Relaxed structures: ErYHgCd

In ErYHgCd, every Hg atom was replaced by Zn, Ga, Ag or In. Each began in the structure of ErYHgCd, and the atoms and the lattice relaxed within its symmetry.

ErYInCd (F-43m), held on the lattice of ErYHgCd, spin-polarized, relaxed in PBEsol (VASP):
{"group": "F-43m", "cell": {"a": 7.356}, "sites": [["Cd", "4a", 0, 0, 0], ["Er", "4c", 0.25, 0.25, 0.25], ["In", "4b", 0, 0, 0.5], ["Y", "4d", 0.25, 0.25, 0.75]]}
